Ge2InGaTe5 (P3m1)

Ge2InGaTe5 was modelled from Ge2SbGaTe5 (P3m1; itself made from Ge2Sb2Te5 by substitution) by replacing Sb by In.

Method
We optimised the atoms and lattice with plane-wave rVV10 in the DFT code, keeping the symmetry.

Computing times, on virtual CPUs of a shared Intel Xeon (Granite Rapids) server
Method | k-points | One run
rVV10 | 9×9×2 | 2 min on 1 CPU
r2SCAN | 9×9×2 | 81 s on 1 CPU
One run is the wall time to compute the 9-atom cell from scratch, at fixed geometry with those k-points, plus any analysis of its bands, orbitals and charges, which differs between methods.

A machine-learned potential finds that this structure, once disturbed, distorts and gains at least 17 meV per atom. The density of states is a broadened average over interpolated bands, and can be 20% or more from the value at the Fermi level itself. The geometry comes from the rVV10 functional, which tends to make lattice constants too large, by up to about 3%.

Structure
Trigonal, P3m1 (No. 156), with a = 4.270 Å, c = 16.932 Å
Ga 1a (0, 0, 0.3313)
Ge 1b (1/3, 2/3, 0.8983), 1c (2/3, 1/3, 0.1116)
In 1a (0, 0, 0.6746)
Te 1a (0, 0, 0.9970), 1c (2/3, 1/3, 0.7926), 1b (1/3, 2/3, 0.2048), 1b (1/3, 2/3, 0.5807), 1c (2/3, 1/3, 0.4092)

Properties
Method | Formation energy (eV/atom) | Volume per atom (Å³) | Density of states at E_F (states/eV per atom)
rVV10 | −0.143 | 29.70 | 0.41

It has no band gap in rVV10, and the states at the Fermi level are mainly Te p.